Relaxed structures: ScCdInO4

Hydrostatic pressure was applied to ScCdInO4. The atoms and the lattice relaxed at each pressure.

ScCdInO4 (R3m), at 3 GPa, relaxed in PBE (VASP):
{"group": "R3m", "cell": {"a": 3.471, "c": 28.043}, "sites": [["Cd", "3a", 0, 0, 0.7757], ["In", "3a", 0, 0, 0.994], ["O", "3a", 0, 0, 0.1411], ["O", "3a", 0, 0, 0.2917], ["O", "3a", 0, 0, 0.6979], ["O", "3a", 0, 0, 0.884], ["Sc", "3a", 0, 0, 0.2155]]}

ScCdInO4 (R3m), at 6 GPa, relaxed in PBE (VASP):
{"group": "R3m", "cell": {"a": 3.449, "c": 27.846}, "sites": [["Cd", "3a", 0, 0, 0.7756], ["In", "3a", 0, 0, 0.994], ["O", "3a", 0, 0, 0.1411], ["O", "3a", 0, 0, 0.2917], ["O", "3a", 0, 0, 0.6979], ["O", "3a", 0, 0, 0.8842], ["Sc", "3a", 0, 0, 0.2155]]}

ScCdInO4 (R3m), at 12 GPa, relaxed in PBE (VASP):
{"group": "R3m", "cell": {"a": 3.411, "c": 27.503}, "sites": [["Cd", "3a", 0, 0, 0.7754], ["In", "3a", 0, 0, 0.994], ["O", "3a", 0, 0, 0.141], ["O", "3a", 0, 0, 0.2918], ["O", "3a", 0, 0, 0.6978], ["O", "3a", 0, 0, 0.8845], ["Sc", "3a", 0, 0, 0.2155]]}
